Relaxed structures: AuCuV2Se4

In AuCuV2Se4 at 15 GPa, every Se atom was replaced by O or Te. Each began in the structure of AuCuV2Se4, and the atoms and the lattice relaxed at 15 GPa within its symmetry.

AuCuV2O4 (P-6m2), at 15 GPa, spin-polarized, relaxed in PBE (VASP):
{"group": "P-6m2", "cell": {"a": 2.737, "c": 12.943}, "sites": [["Au", "1c", "1/3", "2/3", 0], ["Cu", "1f", "2/3", "1/3", 0.5], ["O", "2h", "1/3", "2/3", 0.1802], ["O", "2i", "2/3", "1/3", 0.3573], ["V", "2g", 0, 0, 0.266]]}

AuCuV2Te4 (P-6m2), at 15 GPa, relaxed in PBE (VASP):
{"group": "P-6m2", "cell": {"a": 3.307, "c": 16.802}, "sites": [["Au", "1c", "1/3", "2/3", 0], ["Cu", "1f", "2/3", "1/3", 0.5], ["Te", "2h", "1/3", "2/3", 0.1527], ["Te", "2i", "2/3", "1/3", 0.3579], ["V", "2g", 0, 0, 0.2546]]}
